Relaxed structures: TaC

In strained TaC, one C atom in 16 was replaced by B, N or F. All runs used one cell of 32 atoms, in which the atoms and the lattice normal to the strained plane relaxed.

TaC (I4/mmm), under -2% of biaxial strain in the (001) plane, relaxed in PBE (VASP):
{"group": "I4/mmm", "cell": {"a": 3.103, "c": 4.504}, "sites": [["C", "2b", 0, 0, 0.5], ["Ta", "2a", 0, 0, 0]]}

B substituting for C in TaC (I4/mmm), under -2% of biaxial strain in the (001) plane, 1 in 16, relaxed in PBE (VASP):
{"group": "I4/mmm", "cell": {"a": 8.778, "c": 9.04}, "sites": [["B", "2b", 0, 0, 0.5], ["C", "2a", 0, 0, 0], ["C", "4c", 0, 0.5, 0], ["C", "8h", 0.2497, 0.2497, 0], ["C", "16n", 0, 0.2503, 0.2497], ["Ta", "4d", 0, 0.5, 0.25], ["Ta", "4e", 0, 0, 0.2502], ["Ta", "8f", 0.25, 0.25, 0.25], ["Ta", "8i", 0, 0.2498, 0], ["Ta", "8j", 0, 0.251, 0.5]]}

N substituting for C in TaC (I4/mmm), under -2% of biaxial strain in the (001) plane, 1 in 16, relaxed in PBE (VASP):
{"group": "I4/mmm", "cell": {"a": 8.778, "c": 9.006}, "sites": [["C", "2a", 0, 0, 0], ["C", "4c", 0, 0.5, 0], ["C", "8h", 0.2493, 0.2493, 0.5], ["C", "16n", 0, 0.2494, 0.2508], ["N", "2b", 0, 0, 0.5], ["Ta", "4d", 0, 0.5, 0.25], ["Ta", "4e", 0, 0, 0.24], ["Ta", "8f", 0.25, 0.25, 0.25], ["Ta", "8i", 0, 0.2507, 0], ["Ta", "8j", 0, 0.2551, 0.5]]}

F substituting for C in TaC (I4/mmm), under -2% of biaxial strain in the (001) plane, 1 in 16, relaxed in PBE (VASP):
{"group": "I4/mmm", "cell": {"a": 8.778, "c": 9.103}, "sites": [["C", "2a", 0, 0, 0], ["C", "4c", 0, 0.5, 0], ["C", "8h", 0.2473, 0.2473, 0.5], ["C", "16n", 0, 0.2475, 0.2526], ["F", "2b", 0, 0, 0.5], ["Ta", "4d", 0, 0.5, 0.25], ["Ta", "4e", 0, 0, 0.2233], ["Ta", "8f", 0.25, 0.25, 0.25], ["Ta", "8i", 0, 0.2501, 0], ["Ta", "8j", 0, 0.2711, 0.5]]}
